Relaxed structures: Pd3Au2CuSn6

The amount of Ga in Pd3Au2CuSn6 was varied, by putting it in place of one Au atom in cells of 36 and 24 atoms. In each cell the atoms and the lattice relaxed.

Ga substituting for Au in Pd3Au2CuSn6 (P-3m1), 16.7% Ga, relaxed in PBE (VASP):
{"group": "P31m", "cell": {"a": 7.317, "c": 16.628}, "sites": [["Au", "1a", 0, 0, 0.6692], ["Au", "2b", "1/3", "2/3", 0.3292], ["Au", "2b", "1/3", "2/3", 0.6707], ["Cu", "1a", 0, 0, 0.0022], ["Cu", "2b", "1/3", "2/3", 0.9999], ["Ga", "1a", 0, 0, 0.3291], ["Pd", "1a", 0, 0, 0.1661], ["Pd", "1a", 0, 0, 0.4909], ["Pd", "1a", 0, 0, 0.8429], ["Pd", "2b", "1/3", "2/3", 0.1568], ["Pd", "2b", "1/3", "2/3", 0.5011], ["Pd", "2b", "1/3", "2/3", 0.8419], ["Sn", "3c", 0, 0.3295, 0.5792], ["Sn", "3c", 0, 0.3327, 0.9229], ["Sn", "3c", 0, 0.3416, 0.2373], ["Sn", "3c", 0, 0.659, 0.4205], ["Sn", "3c", 0, 0.6679, 0.7622], ["Sn", "3c", 0, 0.6704, 0.078]]}

Ga substituting for Au in Pd3Au2CuSn6 (P-3m1), 25% Ga, relaxed in PBE (VASP):
24
Lattice="4.2422 0 0 -2.1211 3.6739 0 0 0 33.0018" pbc="T T T"
Cu 0 0 0.092
Sn 2.121 1.225 1.354
Pd 0 0 2.733
Sn 0 2.449 3.941
Ga 0 0 5.43
Sn 2.121 1.225 6.92
Pd 0 0 8.115
Sn 0 2.449 9.486
Au 0 0 10.977
Sn 2.121 1.225 12.506
Pd 0 0 13.825
Sn 0 2.449 15.175
Cu 0 0 16.455
Sn 2.121 1.225 17.752
Pd 0 0 19.086
Sn 0 2.449 20.416
Au 0 0 21.936
Sn 2.121 1.225 23.45
Pd 0 0 24.774
Sn 0 2.449 26.099
Au 0 0 27.615
Sn 2.121 1.225 29.126
Pd 0 0 30.467
Sn 0 2.449 31.791
